Relaxed structures from a DFT study of β-Ga2O3 (C2/m) with Mo on 1.67% of the Ga sites (6.3×10²⁰ cm⁻³); periodic array of neutral dopants, site beside 6 O, at the undoped r2SCAN lattice

They can include metastable forms, forms that only their symmetry keeps from distorting, and reference structures, such as a clean host or a free molecule. Many lattices were held, and may come from another functional.

A doped cell (59 Ga, 1 Mo and 90 O atoms, net moment 3 μB), relaxed in r2SCAN on the undoped crystal's lattice:
150
Lattice="7.5168 7.5993 -5.6385 7.5168 -7.5993 -5.6385 -10.8679 0 -5.6456" pbc="T T T"
Ga 4.865 -0.002 -15.254
O 1.589 -0.003 -14.722
O 5.339 -0.004 -13.483
Ga 2.058 3.031 -12.952
Ga 2.065 -3.036 -12.949
Ga 2.065 -0.003 -12.949
O 3.066 -1.52 -12.661
O 9.204 -0.002 -12.659
O 3.061 1.515 -12.663
Ga -1.142 -3.036 -12.33
Ga 4.973 -1.52 -12.326
Ga -1.142 -0.003 -12.33
Ga 11.115 0 -12.333
Ga 4.97 1.513 -12.327
Ga -1.137 3.028 -12.317
O 0.741 -3.037 -11.632
O 6.869 -1.52 -11.634
O 0.741 -0.003 -11.632
O 13 -0.002 -11.628
O 6.87 1.501 -11.634
O 0.743 3.03 -11.624
O -1.314 -4.554 -10.928
O 4.808 -3.034 -10.93
O -1.315 -1.52 -10.931
O 10.942 -1.52 -10.935
O 4.808 -0.006 -10.93
O -1.314 1.515 -10.928
O 10.943 1.515 -10.93
O 4.8 3.024 -10.935
O -1.32 4.561 -10.924
Ga 0.573 -4.558 -10.232
Ga 6.704 -3.026 -10.238
Ga 0.572 -1.52 -10.239
Ga 12.825 -1.52 -10.233
Ga 6.704 -0.014 -10.238
Ga 0.573 1.518 -10.232
Ga 12.824 1.517 -10.234
Ga 6.708 2.992 -10.237
Ga 0.563 4.557 -10.231
O -3.654 -6.086 -9.909
O 2.479 -4.556 -9.898
O -3.644 -3.039 -9.908
O 8.615 -3.036 -9.903
O 2.477 -1.52 -9.897
O -3.644 -0.001 -9.908
O 8.615 -0.004 -9.903
O 2.479 1.516 -9.898
O -3.654 3.046 -9.909
O 8.627 3.038 -9.894
O 2.467 4.547 -9.9
O -3.65 6.079 -9.912
Ga 3.481 -6.075 -9.617
Ga -2.654 -4.567 -9.63
Ga 3.479 -3.038 -9.618
Ga -2.643 -1.52 -9.62
Ga 9.618 -1.52 -9.617
Ga 3.479 -0.002 -9.618
Ga -2.654 1.527 -9.63
Ga 9.617 1.512 -9.613
Ga 3.481 3.036 -9.617
Ga -2.652 4.562 -9.616
Ga 3.439 6.079 -9.62
O 0.199 -6.076 -9.073
O -5.928 -4.561 -9.089
O 6.34 -4.53 -9.074
O 0.207 -3.038 -9.08
O -5.928 -1.52 -9.091
O 6.336 -1.52 -9.075
O 0.207 -0.002 -9.08
O -5.928 1.521 -9.089
O 6.34 1.49 -9.074
O 0.199 3.036 -9.073
O -5.927 4.562 -9.083
O 0.208 6.079 -9.073
O 6.318 4.452 -9.037
O -2.193 -4.575 -7.857
O -2.193 1.535 -7.857
O 3.959 6.079 -7.858
O 3.952 -6.076 -7.845
O 10.097 -4.553 -7.84
O 3.947 -3.034 -7.844
O -2.17 -1.52 -7.845
O 10.093 -1.52 -7.844
O 3.947 -0.005 -7.844
O 10.097 1.513 -7.84
O 3.952 3.037 -7.845
O 10.119 4.544 -7.814
O -2.178 4.563 -7.844
Ga 0.688 -6.083 -7.304
Ga 6.822 -4.555 -7.305
Ga 0.69 -3.052 -7.313
Ga -5.459 -1.52 -7.314
Ga 6.817 -1.52 -7.305
Ga 0.69 0.012 -7.313
Ga -5.459 1.529 -7.313
Ga 6.822 1.515 -7.305
Ga 0.688 3.043 -7.304
Ga 6.828 4.541 -7.281
Ga 0.686 6.079 -7.303
O 7.83 -6.065 -7
O 1.689 -4.566 -7.018
O -4.466 -3.046 -7.04
O 7.819 -3.036 -7.015
O 1.661 -1.52 -6.986
O -4.466 0.006 -7.04
O 7.819 -0.004 -7.015
O 1.689 1.526 -7.018
O -4.456 3.045 -7.025
O 7.83 3.025 -7
O 1.687 4.562 -7.02
O 7.814 6.079 -7.031
Ga 3.599 -4.561 -6.689
Ga -2.565 -3.059 -6.712
Ga -8.66 -1.52 -6.689
Ga 3.588 -1.52 -6.683
Ga -2.565 0.019 -6.712
Ga -8.654 1.531 -6.679
Ga 3.599 1.521 -6.689
Ga -2.547 3.046 -6.689
Ga 3.598 4.56 -6.694
O 5.49 -4.563 -5.998
O -0.664 -3.128 -6.029
O -6.775 -1.52 -5.987
O 5.485 -1.52 -5.997
O -0.664 0.089 -6.029
O -6.774 1.529 -5.986
O 5.49 1.524 -5.998
O -0.647 3.059 -5.996
O 5.483 4.561 -5.989
O 3.441 -3.051 -5.296
O -2.795 -1.52 -5.338
O -8.836 -0.002 -5.285
O 3.441 0.011 -5.296
O -2.716 1.536 -5.297
O 3.426 3.044 -5.291
Ga 5.322 -3.041 -4.601
Mo -0.813 -1.52 -4.626
Ga -6.954 0.003 -4.592
Ga 5.322 0.001 -4.601
Ga -0.809 1.568 -4.599
Ga 5.307 3.043 -4.596
O -5.05 0.013 -4.262
O 1.11 1.521 -4.256
O 1.208 -1.52 -4.186
Ga 2.15 -3.066 -3.952
Ga 2.15 0.026 -3.952
Ga 2.1 3.048 -3.975
O -1.198 0.107 -3.398
O 2.602 0.015 -2.175
Ga -0.689 0.018 -1.642
